Tetragonal Al4MnPd5 from first principles

Al4MnPd5 was modelled from Mg4MnPd5 (P4/mmm) by replacing Mg by Al.

How was it computed?
We optimised the atoms and lattice with plane-wave r2SCAN in our DFT code, keeping the symmetry. For comparison we relaxed it with the hybrid HSE06 (our DFT code) and PBEsol (our DFT code).

Computing times, on virtual CPUs of a shared AMD EPYC server
Method | k-points | One run
r2SCAN (our DFT code) | 11×11×2 | 88 s on 1 CPU
PBEsol (our DFT code) | 11×11×2 | 54 s on 1 CPU
MS-B86bl (VASP) | 11×11×2 | not given
r2SCAN (our DFT code, second run) | 11×11×2 | 48 s on 1 CPU
HSE06 (our DFT code) | 10×10×2 | 57 s on 8 CPUs
PBEsol+DMFT (w2dynamics) | 12×12×2 | not given
One run is the wall time to compute the 10-atom cell from scratch, at fixed geometry with those k-points, plus any analysis of its bands, orbitals and charges, which differs between methods. DMFT's k-points and times are for primitive cells, which can have fewer atoms, and one run covers its bands and all the iterations of its loop.

r2SCAN: This metal's shear constants change too much with the k-mesh or smearing to give. The formation energy's elemental references include antiferromagnetic fcc Mn. HSE06 tends to make a metal's bands too wide and its moments too large, so a GGA is often nearer to measurement. Bulk Al4MnPd5 was computed with parallel spins. At its relaxed geometry under PBEsol, the lower of two antiparallel starts ends about 50 meV per magnetic atom lower, so the moment, gap and stability given are not the ground state's.

Where are the atoms?
The crystal is tetragonal (P4/mmm). Its primitive cell in extended XYZ format, in Å:
10
Lattice="3.0485 0 0 0 3.0485 0 0 0 15.4782" pbc="T T T"
Al 0 0 3.141
Al 0 0 12.337
Al 0 0 6.213
Al 0 0 9.266
Mn 0 0 0
Pd 1.524 1.524 7.739
Pd 1.524 1.524 1.688
Pd 1.524 1.524 13.79
Pd 1.524 1.524 4.7
Pd 1.524 1.524 10.779

What does the calculation predict?
Formation energy (eV/atom): r2SCAN gives −0.827, HSE06 gives −0.989, PBEsol gives −0.745
Spin moment per atom (μB): r2SCAN gives 0.45, HSE06 gives 0.47, PBEsol gives 0.43
Volume per atom (Å³): r2SCAN gives 14.38, HSE06 gives 14.51, PBEsol gives 14.14
Bulk modulus (GPa): r2SCAN gives 159, PBEsol gives 167

It has no band gap in r2SCAN. It has none in HSE06 either. Dynamical mean-field theory (PBEsol+DMFT in w2dynamics; U = 6 eV and J = 0.76 eV on Mn d; U = 5.1 eV and J = 0.7 eV on Pd d) describes the paramagnet at 600 K. Such results depend on U and J. The paramagnet is a metal whose carriers scatter strongly off the large moments of Mn, so no mass enhancement is given. It has unscreened d moments of up to 3.9 μB.

What is known of its stability?
At 0 K, PBEsol finds no imaginary vibration at the zone centre, though the machine-learned potential SevenNet-l3i5 finds it unstable, with imaginary vibration in a supercell of 40 atoms (down to 38i cm⁻¹).